Relaxed structures: BaHfSe3

Films of BaHfSe3 with (001) faces were cut to different thicknesses. Each has the bulk's composition, and bare surfaces. Indices refer to the conventional cell of the ordered crystal (Cmcm). The in-plane lattice was held at the bulk's, and all atoms relaxed.

The (001) surface of BaHfSe3 (Cmcm), 5.2 Å film, relaxed in HSE06:
10
Lattice="11.1637 0.0114 0 -1.2155 5.0543 0 0 0 15.5992" pbc="T T F"
Se 1.36 0.327 6.088
Se 9.295 2.235 6.414
Hf 0.814 2.869 6.665
Se 3.331 3.474 6.699
Ba 6.501 4.237 7.03
Ba 3.448 0.829 8.57
Se 6.617 1.591 8.9
Hf 9.134 2.197 8.934
Se 0.653 2.83 9.185
Se 8.588 4.739 9.511

The (001) surface of BaHfSe3 (Cmcm), 5.2 Å film, relaxed in PBEsol:
10
Lattice="11.0063 0 0 -1.2035 5.0043 0 0 0 15.5992" pbc="T T F"
Se 1.323 0.318 6.123
Se 9.152 2.201 6.408
Hf 0.8 2.839 6.68
Se 3.303 3.441 6.712
Ba 6.412 4.189 7.024
Ba 3.391 0.816 8.575
Se 6.5 1.563 8.888
Hf 9.002 2.165 8.919
Se 0.651 2.803 9.191
Se 8.48 4.686 9.477

The (001) surface of BaHfSe3 (Cmcm), 5.2 Å film, relaxed in r2SCAN:
10
Lattice="11.1876 0.0187 0 -1.2148 5.0513 0 0 0 15.5992" pbc="T T F"
Se 1.36 0.327 6.097
Se 9.322 2.242 6.412
Hf 0.82 2.869 6.671
Se 3.341 3.475 6.698
Ba 6.512 4.238 7.01
Ba 3.461 0.832 8.589
Se 6.632 1.595 8.901
Hf 9.153 2.201 8.928
Se 0.651 2.828 9.187
Se 8.613 4.743 9.502

The (001) surface of BaHfSe3 (Cmcm), 7.8 Å film, relaxed in HSE06:
15
Lattice="11.1637 0.0114 0 -1.2155 5.0543 0 0 0 18.1985" pbc="T T F"
Se 1.411 0.339 6.093
Se 9.293 2.235 6.419
Hf 0.888 2.887 6.574
Ba 6.593 4.259 6.814
Se 3.341 3.477 6.879
Ba 3.391 0.815 9.099
Se 6.571 1.58 9.099
Hf 9.077 2.183 9.099
Se 0.566 2.809 9.099
Se 8.683 4.761 9.099
Se 3.341 3.477 11.319
Ba 6.593 4.259 11.385
Hf 0.888 2.887 11.624
Se 9.293 2.235 11.779
Se 1.411 0.339 12.105

The (001) surface of BaHfSe3 (Cmcm), 7.8 Å film, relaxed in PBEsol:
15
Lattice="11.0063 0 0 -1.2035 5.0043 0 0 0 18.1985" pbc="T T F"
Se 1.387 0.334 6.141
Se 9.151 2.201 6.433
Hf 0.861 2.854 6.602
Se 3.315 3.444 6.926
Ba 6.486 4.207 6.857
Ba 3.326 0.8 9.099
Se 6.454 1.552 9.099
Hf 8.942 2.151 9.099
Se 0.57 2.784 9.099
Se 8.603 4.716 9.099
Se 3.315 3.444 11.273
Ba 6.486 4.207 11.341
Hf 0.861 2.854 11.597
Se 9.151 2.201 11.766
Se 1.387 0.334 12.058

The (001) surface of BaHfSe3 (Cmcm), 7.8 Å film, relaxed in r2SCAN:
15
Lattice="11.1876 0.0187 0 -1.2148 5.0513 0 0 0 18.1985" pbc="T T F"
Se 1.414 0.34 6.096
Se 9.32 2.241 6.418
Hf 0.888 2.885 6.579
Ba 6.6 4.259 6.806
Se 3.351 3.478 6.873
Ba 3.411 0.82 9.099
Se 6.591 1.585 9.099
Hf 9.102 2.189 9.099
Se 0.569 2.809 9.099
Se 8.701 4.764 9.099
Se 3.351 3.478 11.325
Ba 6.6 4.259 11.392
Hf 0.888 2.885 11.619
Se 9.32 2.241 11.78
Se 1.414 0.34 12.102

The (001) surface of BaHfSe3 (Cmcm), 13.0 Å film, relaxed in HSE06:
25
Lattice="11.1637 0.0114 0 -1.2155 5.0543 0 0 0 23.3969" pbc="T T F"
Se 1.411 0.339 6.034
Se 9.278 2.231 6.377
Hf 0.864 2.881 6.551
Se 3.333 3.475 6.84
Ba 6.516 4.24 6.876
Ba 3.391 0.815 8.961
Hf 9.072 2.182 8.987
Se 6.569 1.58 9.058
Se 0.595 2.816 9.061
Se 8.627 4.748 9.156
Se 1.422 0.342 11.698
Se 9.356 2.25 11.698
Hf 0.948 2.901 11.698
Se 3.41 3.493 11.698
Ba 6.634 4.269 11.698
Se 8.627 4.748 14.241
Se 6.569 1.58 14.339
Se 0.595 2.816 14.336
Ba 3.391 0.815 14.436
Hf 9.072 2.182 14.41
Ba 6.516 4.24 16.521
Se 3.333 3.475 16.557
Hf 0.864 2.881 16.846
Se 9.278 2.231 17.02
Se 1.411 0.339 17.363

The (001) surface of BaHfSe3 (Cmcm), 13.0 Å film, relaxed in PBEsol:
25
Lattice="11.0063 0 0 -1.2035 5.0043 0 0 0 23.3969" pbc="T T F"
Se 1.385 0.333 6.109
Se 9.134 2.197 6.421
Hf 0.841 2.849 6.604
Se 3.306 3.442 6.918
Ba 6.422 4.191 6.952
Ba 3.328 0.8 9.013
Hf 8.942 2.15 9.022
Se 6.454 1.552 9.115
Se 0.602 2.792 9.095
Se 8.553 4.704 9.19
Se 1.344 0.323 11.698
Se 9.198 2.212 11.698
Hf 0.919 2.868 11.698
Se 3.376 3.459 11.698
Ba 6.54 4.22 11.698
Se 8.553 4.704 14.207
Se 6.454 1.552 14.281
Se 0.602 2.792 14.302
Ba 3.328 0.8 14.384
Hf 8.942 2.15 14.375
Ba 6.422 4.191 16.444
Se 3.306 3.442 16.479
Hf 0.841 2.849 16.793
Se 9.134 2.197 16.976
Se 1.385 0.333 17.288

The (001) surface of BaHfSe3 (Cmcm), 13.0 Å film, relaxed in r2SCAN:
25
Lattice="11.1876 0.0187 0 -1.2148 5.0513 0 0 0 23.3969" pbc="T T F"
Se 1.413 0.34 6.039
Se 9.301 2.237 6.379
Hf 0.871 2.881 6.558
Se 3.346 3.476 6.843
Ba 6.528 4.242 6.869
Ba 3.412 0.821 8.985
Hf 9.098 2.188 8.988
Se 6.59 1.585 9.081
Se 0.6 2.816 9.063
Se 8.651 4.752 9.152
Se 1.414 0.34 11.698
Se 9.376 2.255 11.698
Hf 0.932 2.896 11.698
Se 3.407 3.491 11.698
Ba 6.634 4.267 11.698
Se 8.651 4.752 14.245
Se 6.59 1.585 14.316
Se 0.6 2.816 14.334
Ba 3.412 0.821 14.412
Hf 9.098 2.188 14.409
Ba 6.528 4.242 16.527
Se 3.346 3.476 16.554
Hf 0.871 2.881 16.839
Se 9.301 2.237 17.018
Se 1.413 0.34 17.357
